Relaxed structures: La2Rh

Biaxial strain was applied to La2Rh in the (0001) plane. Positive strain is tensile. The atoms and the rest of the lattice relaxed, so that the only stress is the imposed one.

La2Rh (R-3m), relaxed in LDA (GPAW) (doubtful: it relaxed to a cell whose proportions differ from the given one's by over 8%):
{"group": "R-3m", "cell": {"a": 4.244, "c": 16.229}, "sites": [["La", "6c", 0, 0, 0.2459], ["Rh", "3a", 0, 0, 0]]}

La2Rh (R-3m), relaxed in HSE06 (our DFT code):
{"group": "R-3m", "cell": {"a": 4.231, "c": 19.108}, "sites": [["La", "6c", 0, 0, 0.2545], ["Rh", "3a", 0, 0, 0]]}

La2Rh (R-3m), relaxed in optB88-vdW (CP2K):
{"group": "R-3m", "cell": {"a": 4.315, "c": 18.121}, "sites": [["La", "6c", 0, 0, 0.2504], ["Rh", "3a", 0, 0, 0]]}

La2Rh (R-3m), -0.8% biaxial strain in the (0001) plane, relaxed in r2SCAN (our DFT code):
{"group": "R-3m", "cell": {"a": 4.213, "c": 18.836}, "sites": [["La", "6c", 0, 0, 0.2527], ["Rh", "3a", 0, 0, 0]]}

La2Rh (R-3m), -0.8% biaxial strain in the (0001) plane, relaxed in PBEsol (our DFT code) (doubtful: it relaxed to a cell whose proportions differ from the given one's by over 8%):
{"group": "R-3m", "cell": {"a": 4.208, "c": 17.333}, "sites": [["La", "6c", 0, 0, 0.2487], ["Rh", "3a", 0, 0, 0]]}

La2Rh (R-3m), -0.8% biaxial strain in the (0001) plane, relaxed in LDA (GPAW) (doubtful: it relaxed to a cell whose proportions differ from the given one's by over 8%):
{"group": "R-3m", "cell": {"a": 4.21, "c": 16.485}, "sites": [["La", "6c", 0, 0, 0.2461], ["Rh", "3a", 0, 0, 0]]}

La2Rh (R-3m), -0.8% biaxial strain in the (0001) plane, relaxed in HSE06 (our DFT code):
{"group": "R-3m", "cell": {"a": 4.197, "c": 19.331}, "sites": [["La", "6c", 0, 0, 0.2544], ["Rh", "3a", 0, 0, 0]]}

La2Rh (R-3m), -0.8% biaxial strain in the (0001) plane, relaxed in optB88-vdW (CP2K):
{"group": "R-3m", "cell": {"a": 4.28, "c": 18.419}, "sites": [["La", "6c", 0, 0, 0.2505], ["Rh", "3a", 0, 0, 0]]}

La2Rh (R-3m), -1.6% biaxial strain in the (0001) plane, relaxed in r2SCAN (our DFT code):
{"group": "R-3m", "cell": {"a": 4.179, "c": 19.098}, "sites": [["La", "6c", 0, 0, 0.2528], ["Rh", "3a", 0, 0, 0]]}

La2Rh (R-3m), -1.6% biaxial strain in the (0001) plane, relaxed in PBEsol (our DFT code):
{"group": "R-3m", "cell": {"a": 4.174, "c": 17.778}, "sites": [["La", "6c", 0, 0, 0.2496], ["Rh", "3a", 0, 0, 0]]}

La2Rh (R-3m), -1.6% biaxial strain in the (0001) plane, relaxed in LDA (GPAW) (doubtful: it relaxed to a cell whose proportions differ from the given one's by over 8%):
{"group": "R-3m", "cell": {"a": 4.176, "c": 16.771}, "sites": [["La", "6c", 0, 0, 0.2463], ["Rh", "3a", 0, 0, 0]]}

La2Rh (R-3m), -1.6% biaxial strain in the (0001) plane, relaxed in HSE06 (our DFT code):
{"group": "R-3m", "cell": {"a": 4.163, "c": 19.534}, "sites": [["La", "6c", 0, 0, 0.2543], ["Rh", "3a", 0, 0, 0]]}

La2Rh (R-3m), -1.6% biaxial strain in the (0001) plane, relaxed in optB88-vdW (CP2K):
{"group": "R-3m", "cell": {"a": 4.246, "c": 18.697}, "sites": [["La", "6c", 0, 0, 0.2506], ["Rh", "3a", 0, 0, 0]]}

La2Rh (R-3m), -2.4% biaxial strain in the (0001) plane, relaxed in r2SCAN (our DFT code):
{"group": "R-3m", "cell": {"a": 4.145, "c": 19.338}, "sites": [["La", "6c", 0, 0, 0.2528], ["Rh", "3a", 0, 0, 0]]}

La2Rh (R-3m), -2.4% biaxial strain in the (0001) plane, relaxed in PBEsol (our DFT code):
{"group": "R-3m", "cell": {"a": 4.14, "c": 18.191}, "sites": [["La", "6c", 0, 0, 0.2503], ["Rh", "3a", 0, 0, 0]]}

La2Rh (R-3m), -2.4% biaxial strain in the (0001) plane, relaxed in LDA (GPAW) (doubtful: it relaxed to a cell whose proportions differ from the given one's by over 8%):
{"group": "R-3m", "cell": {"a": 4.142, "c": 17.105}, "sites": [["La", "6c", 0, 0, 0.2468], ["Rh", "3a", 0, 0, 0]]}

La2Rh (R-3m), -2.4% biaxial strain in the (0001) plane, relaxed in HSE06 (our DFT code):
{"group": "R-3m", "cell": {"a": 4.129, "c": 19.723}, "sites": [["La", "6c", 0, 0, 0.2541], ["Rh", "3a", 0, 0, 0]]}

La2Rh (R-3m), -2.4% biaxial strain in the (0001) plane, relaxed in optB88-vdW (CP2K):
{"group": "R-3m", "cell": {"a": 4.211, "c": 18.957}, "sites": [["La", "6c", 0, 0, 0.2506], ["Rh", "3a", 0, 0, 0]]}

La2Rh (R-3m), -2.4% biaxial strain in the (0001) plane, other dimensions held, relaxed in r2SCAN (our DFT code):
{"group": "R-3m", "cell": {"a": 4.145, "c": 18.533}, "sites": [["La", "6c", 0, 0, 0.2502], ["Rh", "3a", 0, 0, 0]]}

La2Rh (R-3m), -2.4% biaxial strain in the (0001) plane, other dimensions held, relaxed in PBEsol (our DFT code) (doubtful: it relaxed to a cell whose proportions differ from the given one's by over 8%):
{"group": "R-3m", "cell": {"a": 4.14, "c": 16.972}, "sites": [["La", "6c", 0, 0, 0.2459], ["Rh", "3a", 0, 0, 0]]}

La2Rh (R-3m), -2.4% biaxial strain in the (0001) plane, other dimensions held, relaxed in LDA (GPAW) (doubtful: it relaxed to a cell whose proportions differ from the given one's by over 8%):
{"group": "R-3m", "cell": {"a": 4.142, "c": 16.227}, "sites": [["La", "6c", 0, 0, 0.2436], ["Rh", "3a", 0, 0, 0]]}

La2Rh (R-3m), -2.4% biaxial strain in the (0001) plane, other dimensions held, relaxed in HSE06 (our DFT code):
{"group": "R-3m", "cell": {"a": 4.129, "c": 19.109}, "sites": [["La", "6c", 0, 0, 0.2523], ["Rh", "3a", 0, 0, 0]]}

La2Rh (R-3m), -2.4% biaxial strain in the (0001) plane, other dimensions held, relaxed in optB88-vdW (CP2K):
{"group": "R-3m", "cell": {"a": 4.211, "c": 18.12}, "sites": [["La", "6c", 0, 0, 0.2482], ["Rh", "3a", 0, 0, 0]]}
